Relaxed structures: VRu

In VRu, one V atom in 16 was replaced by Ti, Mn or Nb. All runs used one cell of 32 atoms, in which the atoms and the lattice relaxed.

Mn substituting for V in VRu (Pm-3m), 1 in 16, spin-polarized, relaxed in r2SCAN:
{"group": "Fm-3m", "cell": {"a": 11.985}, "sites": [["Mn", "4a", 0, 0, 0], ["Ru", "32f", 0.123, 0.123, 0.377], ["Ru", "32f", 0.127, 0.127, 0.127], ["V", "4b", 0, 0, 0.5], ["V", "8c", 0.25, 0.25, 0.25], ["V", "24d", 0, 0.25, 0.25], ["V", "24e", 0, 0, 0.246]]}

Nb substituting for V in VRu (Pm-3m), 1 in 16, relaxed in HSE12s:
{"group": "Fm-3m", "cell": {"a": 11.929}, "sites": [["Nb", "4a", 0, 0, 0], ["Ru", "32f", 0.1235, 0.1235, 0.3765], ["Ru", "32f", 0.1341, 0.1341, 0.1341], ["V", "4b", 0, 0, 0.5], ["V", "8c", 0.25, 0.25, 0.25], ["V", "24d", 0, 0.25, 0.25], ["V", "24e", 0, 0, 0.2359]]}
